Relaxed structures: Si3GeSn2

Biaxial strain was applied to Si3GeSn2 in the (0001) plane. Positive strain is tensile. Indices refer to the conventional cell of the ordered crystal (P3m1). The atoms and the rest of the lattice relaxed, so that the only stress is the imposed one.

Si3GeSn2 (P3m1), relaxed in HSE06 (VASP):
{"group": "P3m1", "cell": {"a": 4.139, "c": 10.156}, "sites": [["Ge", "1b", "1/3", "2/3", 0.8179], ["Si", "1a", 0, 0, 0.5144], ["Si", "1a", 0, 0, 0.7451], ["Si", "1c", "2/3", "1/3", 0.1691], ["Sn", "1b", "1/3", "2/3", 0.0793], ["Sn", "1c", "2/3", "1/3", 0.4242]]}

Si3GeSn2 (P3m1), relaxed in vdW-DF3-opt2 (Quantum ESPRESSO):
{"group": "P3m1", "cell": {"a": 4.162, "c": 10.191}, "sites": [["Ge", "1b", "1/3", "2/3", 0.8171], ["Si", "1a", 0, 0, 0.5151], ["Si", "1a", 0, 0, 0.746], ["Si", "1c", "2/3", "1/3", 0.1689], ["Sn", "1b", "1/3", "2/3", 0.0785], ["Sn", "1c", "2/3", "1/3", 0.4244]]}

Si3GeSn2 (P3m1), -0.75% biaxial strain in the (0001) plane, relaxed in HSE06 (VASP):
{"group": "P3m1", "cell": {"a": 4.108, "c": 10.188}, "sites": [["Ge", "1b", "1/3", "2/3", 0.8181], ["Si", "1a", 0, 0, 0.5151], ["Si", "1a", 0, 0, 0.745], ["Si", "1c", "2/3", "1/3", 0.1696], ["Sn", "1b", "1/3", "2/3", 0.0785], ["Sn", "1c", "2/3", "1/3", 0.4237]]}

Si3GeSn2 (P3m1), -0.75% biaxial strain in the (0001) plane, relaxed in PBEsol (Quantum ESPRESSO):
{"group": "P3m1", "cell": {"a": 4.107, "c": 10.174}, "sites": [["Ge", "1b", "1/3", "2/3", 0.8174], ["Si", "1a", 0, 0, 0.5158], ["Si", "1a", 0, 0, 0.7457], ["Si", "1c", "2/3", "1/3", 0.1696], ["Sn", "1b", "1/3", "2/3", 0.0778], ["Sn", "1c", "2/3", "1/3", 0.4237]]}

Si3GeSn2 (P3m1), -0.75% biaxial strain in the (0001) plane, relaxed in r2SCAN (VASP):
{"group": "P3m1", "cell": {"a": 4.114, "c": 10.193}, "sites": [["Ge", "1b", "1/3", "2/3", 0.8179], ["Si", "1a", 0, 0, 0.5154], ["Si", "1a", 0, 0, 0.7452], ["Si", "1c", "2/3", "1/3", 0.1695], ["Sn", "1b", "1/3", "2/3", 0.0783], ["Sn", "1c", "2/3", "1/3", 0.4237]]}

Si3GeSn2 (P3m1), -0.75% biaxial strain in the (0001) plane, relaxed in vdW-DF3-opt2 (Quantum ESPRESSO):
{"group": "P3m1", "cell": {"a": 4.131, "c": 10.225}, "sites": [["Ge", "1b", "1/3", "2/3", 0.8175], ["Si", "1a", 0, 0, 0.5158], ["Si", "1a", 0, 0, 0.7457], ["Si", "1c", "2/3", "1/3", 0.1694], ["Sn", "1b", "1/3", "2/3", 0.0778], ["Sn", "1c", "2/3", "1/3", 0.4238]]}

Si3GeSn2 (P3m1), -1.5% biaxial strain in the (0001) plane, relaxed in HSE06 (VASP):
{"group": "P3m1", "cell": {"a": 4.077, "c": 10.22}, "sites": [["Ge", "1b", "1/3", "2/3", 0.8183], ["Si", "1a", 0, 0, 0.5159], ["Si", "1a", 0, 0, 0.7449], ["Si", "1c", "2/3", "1/3", 0.1702], ["Sn", "1b", "1/3", "2/3", 0.0777], ["Sn", "1c", "2/3", "1/3", 0.4231]]}

Si3GeSn2 (P3m1), -1.5% biaxial strain in the (0001) plane, relaxed in PBEsol (Quantum ESPRESSO):
{"group": "P3m1", "cell": {"a": 4.076, "c": 10.21}, "sites": [["Ge", "1b", "1/3", "2/3", 0.8178], ["Si", "1a", 0, 0, 0.5164], ["Si", "1a", 0, 0, 0.7455], ["Si", "1c", "2/3", "1/3", 0.1701], ["Sn", "1b", "1/3", "2/3", 0.0771], ["Sn", "1c", "2/3", "1/3", 0.423]]}

Si3GeSn2 (P3m1), -1.5% biaxial strain in the (0001) plane, relaxed in r2SCAN (VASP):
{"group": "P3m1", "cell": {"a": 4.083, "c": 10.226}, "sites": [["Ge", "1b", "1/3", "2/3", 0.8182], ["Si", "1a", 0, 0, 0.5161], ["Si", "1a", 0, 0, 0.745], ["Si", "1c", "2/3", "1/3", 0.17], ["Sn", "1b", "1/3", "2/3", 0.0776], ["Sn", "1c", "2/3", "1/3", 0.4231]]}

Si3GeSn2 (P3m1), -1.5% biaxial strain in the (0001) plane, relaxed in vdW-DF3-opt2 (Quantum ESPRESSO):
{"group": "P3m1", "cell": {"a": 4.1, "c": 10.26}, "sites": [["Ge", "1b", "1/3", "2/3", 0.8179], ["Si", "1a", 0, 0, 0.5164], ["Si", "1a", 0, 0, 0.7455], ["Si", "1c", "2/3", "1/3", 0.17], ["Sn", "1b", "1/3", "2/3", 0.0771], ["Sn", "1c", "2/3", "1/3", 0.4232]]}

Si3GeSn2 (P3m1), -2.25% biaxial strain in the (0001) plane, relaxed in HSE06 (VASP):
{"group": "P3m1", "cell": {"a": 4.045, "c": 10.255}, "sites": [["Ge", "1b", "1/3", "2/3", 0.8186], ["Si", "1a", 0, 0, 0.5166], ["Si", "1a", 0, 0, 0.7447], ["Si", "1c", "2/3", "1/3", 0.1707], ["Sn", "1b", "1/3", "2/3", 0.0769], ["Sn", "1c", "2/3", "1/3", 0.4225]]}

Si3GeSn2 (P3m1), -2.25% biaxial strain in the (0001) plane, relaxed in PBEsol (Quantum ESPRESSO):
{"group": "P3m1", "cell": {"a": 4.045, "c": 10.249}, "sites": [["Ge", "1b", "1/3", "2/3", 0.8182], ["Si", "1a", 0, 0, 0.5172], ["Si", "1a", 0, 0, 0.7452], ["Si", "1c", "2/3", "1/3", 0.1707], ["Sn", "1b", "1/3", "2/3", 0.0763], ["Sn", "1c", "2/3", "1/3", 0.4224]]}

Si3GeSn2 (P3m1), -2.25% biaxial strain in the (0001) plane, relaxed in r2SCAN (VASP):
{"group": "P3m1", "cell": {"a": 4.052, "c": 10.26}, "sites": [["Ge", "1b", "1/3", "2/3", 0.8185], ["Si", "1a", 0, 0, 0.5168], ["Si", "1a", 0, 0, 0.7448], ["Si", "1c", "2/3", "1/3", 0.1706], ["Sn", "1b", "1/3", "2/3", 0.0768], ["Sn", "1c", "2/3", "1/3", 0.4225]]}

Si3GeSn2 (P3m1), -2.25% biaxial strain in the (0001) plane, relaxed in vdW-DF3-opt2 (Quantum ESPRESSO):
{"group": "P3m1", "cell": {"a": 4.068, "c": 10.296}, "sites": [["Ge", "1b", "1/3", "2/3", 0.8183], ["Si", "1a", 0, 0, 0.5171], ["Si", "1a", 0, 0, 0.7452], ["Si", "1c", "2/3", "1/3", 0.1705], ["Sn", "1b", "1/3", "2/3", 0.0764], ["Sn", "1c", "2/3", "1/3", 0.4225]]}

Si3GeSn2 (P3m1), -2.25% biaxial strain in the (0001) plane, other dimensions held, relaxed in HSE06 (VASP):
{"group": "P3m1", "cell": {"a": 4.045, "c": 10.156}, "sites": [["Ge", "1b", "1/3", "2/3", 0.8183], ["Si", "1a", 0, 0, 0.5162], ["Si", "1a", 0, 0, 0.7452], ["Si", "1c", "2/3", "1/3", 0.1702], ["Sn", "1b", "1/3", "2/3", 0.0773], ["Sn", "1c", "2/3", "1/3", 0.4228]]}

Si3GeSn2 (P3m1), -2.25% biaxial strain in the (0001) plane, other dimensions held, relaxed in PBEsol (Quantum ESPRESSO):
{"group": "P3m1", "cell": {"a": 4.045, "c": 10.138}, "sites": [["Ge", "1b", "1/3", "2/3", 0.8177], ["Si", "1a", 0, 0, 0.5167], ["Si", "1a", 0, 0, 0.7458], ["Si", "1c", "2/3", "1/3", 0.1702], ["Sn", "1b", "1/3", "2/3", 0.0767], ["Sn", "1c", "2/3", "1/3", 0.4228]]}

Si3GeSn2 (P3m1), -2.25% biaxial strain in the (0001) plane, other dimensions held, relaxed in r2SCAN (VASP):
{"group": "P3m1", "cell": {"a": 4.052, "c": 10.161}, "sites": [["Ge", "1b", "1/3", "2/3", 0.8181], ["Si", "1a", 0, 0, 0.5164], ["Si", "1a", 0, 0, 0.7453], ["Si", "1c", "2/3", "1/3", 0.1701], ["Sn", "1b", "1/3", "2/3", 0.0772], ["Sn", "1c", "2/3", "1/3", 0.4229]]}

Si3GeSn2 (P3m1), -2.25% biaxial strain in the (0001) plane, other dimensions held, relaxed in vdW-DF3-opt2 (Quantum ESPRESSO):
{"group": "P3m1", "cell": {"a": 4.068, "c": 10.191}, "sites": [["Ge", "1b", "1/3", "2/3", 0.8179], ["Si", "1a", 0, 0, 0.5167], ["Si", "1a", 0, 0, 0.7458], ["Si", "1c", "2/3", "1/3", 0.17], ["Sn", "1b", "1/3", "2/3", 0.0767], ["Sn", "1c", "2/3", "1/3", 0.4229]]}
